Relaxed structures: CuGaSe2

A uniaxial stress strained CuGaSe2 along [110]. Positive strain is tensile. The atoms and the rest of the lattice relaxed, so that the only stress is the imposed one.

CuGaSe2 (I-42d), -1% uniaxial strain along [110], relaxed in PBEsol:
{"group": "Fdd2", "cell": {"a": 7.798, "b": 7.877, "c": 11.141}, "sites": [["Cu", "8a", 0, 0, 0.0006], ["Ga", "8a", 0, 0, 0.5003], ["Se", "16b", 0.0043, 0.2459, 0.1245]]}

CuGaSe2 (I-42d), -0.5% uniaxial strain along [110], relaxed in PBEsol:
{"group": "Fdd2", "cell": {"a": 7.837, "b": 7.876, "c": 11.108}, "sites": [["Cu", "8a", 0, 0, 0.0003], ["Ga", "8a", 0, 0, 0.5002], ["Se", "16b", 0.0042, 0.2459, 0.1248]]}

CuGaSe2 (I-42d), +0.5% uniaxial strain along [110], relaxed in PBEsol:
{"group": "Fdd2", "cell": {"a": 7.876, "b": 7.916, "c": 11.042}, "sites": [["Cu", "8a", 0, 0, 0.2503], ["Ga", "8a", 0, 0, 0.7502], ["Se", "16b", 0.0041, 0.246, 0.3748]]}

CuGaSe2 (I-42d), +1% uniaxial strain along [110], relaxed in PBEsol:
{"group": "Fdd2", "cell": {"a": 7.877, "b": 7.955, "c": 11.008}, "sites": [["Cu", "8a", 0, 0, 0.2505], ["Ga", "8a", 0, 0, 0.7504], ["Se", "16b", 0.004, 0.2461, 0.3745]]}

CuGaSe2 (I-42d), +1% uniaxial strain along [110], other dimensions held, relaxed in PBEsol:
{"group": "Fdd2", "cell": {"a": 7.876, "b": 7.955, "c": 11.075}, "sites": [["Cu", "8a", 0, 0, 0.2505], ["Ga", "8a", 0, 0, 0.7504], ["Se", "16b", 0.004, 0.2461, 0.3746]]}
